Relaxed structures: SnSe

In SnSe, every Se atom was replaced by S or Te. Each began in the structure of SnSe, and the atoms and the lattice relaxed within its symmetry.

SnS (Fm-3m), held on the lattice of SnSe, relaxed in PBE (Quantum ESPRESSO):
{"group": "Fm-3m", "cell": {"a": 6.051}, "sites": [["S", "4b", 0, 0, 0.5], ["Sn", "4a", 0, 0, 0]]}
